Tetragonal CrFe2Ni from first principles

CrFe2Ni was built from MnFe2Ni (Cmm2; itself made from Fe by substitution) by replacing Mn by Cr.

How was it computed?
VASP relaxed the cell in PBE, with PBE PAW potentials (Cr_pv, Fe, Ni), a 500 eV cutoff, Gaussian smearing of 0.1 eV. A copy was also relaxed with the machine-learned potential PET-OMat-S.

Computing times, on virtual CPUs of a shared server
Method | k-points | One run
PBE (VASP) | 14×14×5 | not given
r2SCAN (GPAW) | 14×14×5 | 6 min on 6 CPUs
PET-OMat-S | n/a | under 1 s on 1 CPU
One run is the wall time to compute the 4-atom cell from scratch, at fixed geometry with those k-points, plus any analysis of its bands, orbitals and charges, which differs between methods.

The plasma energy is the unscreened one, from the bands' slopes on the Fermi surface, which was sampled on a fine grid of its own, and not on the k-mesh. It is not the plasmon's energy, which is shifted by transitions between bands. Among metals that have been measured, Drude fits to optical data mostly come within 10% of such values for simple and noble metals. They are up to about 40% lower for transition metals and their compounds, and lower still for strongly correlated ones. The mean over directions is a root mean square. Bulk CrFe2Ni was computed with parallel spins. At its relaxed geometry under PBE, the lower of two antiparallel starts ends within 15 meV per magnetic atom, so the true order is left open.

Where are the atoms?
data_CrFe2Ni
_symmetry_space_group_name_H-M 'P4mm'
_symmetry_Int_Tables_number 99
_cell_length_a 2.438
_cell_length_b 2.438
_cell_length_c 7.613
_cell_angle_alpha 90
_cell_angle_beta 90
_cell_angle_gamma 90
loop_
_atom_site_label
_atom_site_fract_x
_atom_site_fract_y
_atom_site_fract_z
Cr1 0 0 0.5081
Fe1 0 0 0.9934
Fe2 0.5 0.5 0.25
Ni1 0.5 0.5 0.7485

What is known of its stability?
At 0 K, PET-OMat-S finds almost no stiffness against one strain. In PBE it is unstable against its elements.

What does the calculation predict?
Method | Formation energy (eV/atom) | Spin moment per atom (μB) | Volume per atom (Å³) | Drude plasma energy (mean over directions), in eV
PBE | 0.062 | 1.16 | 11.31 | 5.12
PET-OMat-S | 0.064 | n/a | 11.20 | n/a

It has no band gap in PBE, and the states at the Fermi level are mainly Fe d and Cr d. LDA in the program Quantum ESPRESSO disagrees on the spin moment per atom, giving 0.65 μB.